Relaxed structures: PtSeTe

The amount of Sb in PtSeTe was varied, by putting it in place of one Pt atom in cells of 27, 18 and 12 atoms. In each cell the atoms and the lattice relaxed.

Sb substituting for Pt in PtSeTe (P3m1), 11.1% Sb, relaxed in PBEsol (VASP):
{"group": "R3m", "cell": {"a": 11.802, "c": 15.057}, "sites": [["Pt", "3a", 0, 0, 0.11], ["Pt", "3a", 0, 0, 0.776], ["Pt", "18c", 0.0007, 0.3359, 0.4423], ["Sb", "3a", 0, 0, 0.4279], ["Se", "9b", 0.088, 0.544, 0.0162], ["Se", "9b", 0.1104, 0.2208, 0.0264], ["Se", "9b", 0.1111, 0.5556, 0.3604], ["Te", "9b", 0.2176, 0.4351, 0.2051], ["Te", "9b", 0.221, 0.1105, 0.8683], ["Te", "9b", 0.2221, 0.4442, 0.8677]]}

Sb substituting for Pt in PtSeTe (P3m1), 16.7% Sb, relaxed in PBEsol (VASP):
{"group": "P31m", "cell": {"a": 6.817, "c": 10.2}, "sites": [["Pt", "1a", 0, 0, 0.9947], ["Pt", "2b", "1/3", "2/3", 0.4952], ["Pt", "2b", "1/3", "2/3", 0.9979], ["Sb", "1a", 0, 0, 0.4873], ["Se", "3c", 0, 0.3324, 0.876], ["Se", "3c", 0, 0.3641, 0.3604], ["Te", "3c", 0, 0.6449, 0.6439], ["Te", "3c", 0, 0.6695, 0.1303]]}

Sb substituting for Pt in PtSeTe (P3m1), 25% Sb, relaxed in PBEsol (VASP):
12
Lattice="-3.9566 -0.0119 5.1213 3.9566 -0.0119 5.1213 3.9566 6.873 -0.0142" pbc="T T T"
Te 0 0.002 1.366
Te 1.851 3.513 1.438
Se -2.157 1.019 3.717
Se 2.157 1.019 3.717
Se 0 4.771 3.73
Se 3.957 4.581 3.831
Sb 0 2.281 4.988
Pt 3.957 2.267 5.071
Pt 1.968 5.724 5.078
Pt 5.945 5.724 5.078
Te 2.106 3.501 6.559
Te 3.957 6.717 6.556
